Computed properties of TiMoGe2Si2 (F222)

The starting structure is that of TiGe2 (Fddd), with 1/2 of the Ge replaced by Si and 1/2 of the Ti replaced by Mo in one ordered arrangement.

Structure relaxed by PBE in the program GPAW. Relaxed separately: the machine-learned potential SevenNet-0.

Computing times, on virtual CPUs of a shared server
Method | k-points | One run
PBE (GPAW) | 10×10×10 | 2.2 min on 4 CPUs
r2SCAN (VASP) | 10×10×10 | not given
SevenNet-0 | n/a | under 1 s on 1 CPU
One run is the wall time to compute the 6-atom cell from scratch, at fixed geometry with those k-points, plus any analysis of its bands, orbitals and charges, which differs between methods.

The density of states is a broadened average over interpolated bands, and can be 20% or more from the value at the Fermi level itself.

Property | Method and value
Formation energy (eV/atom) | PBE gives −0.355, SevenNet-0 gives −0.426
Volume per atom (Å³) | PBE gives 14.85, SevenNet-0 gives 14.96
Bulk modulus (GPa) | SevenNet-0 gives 159
Density of states at E_F (states/eV per atom) | PBE gives 0.48

It has no band gap in PBE, and the states at the Fermi level are mainly Mo d and Ti d.

At 0 K, SevenNet-0 finds no imaginary vibration in a supercell of 48 atoms.

The crystal is orthorhombic, F222 (No. 22), with a = 4.829 Å, b = 8.517 Å, c = 8.662 Å. Its sites are Si 8f (0, 0.155, 0); Ti 4b (0, 0, 1/2); Ge 8i (1/4, 0.088, 1/4); Mo 4d (1/4, 1/4, 3/4).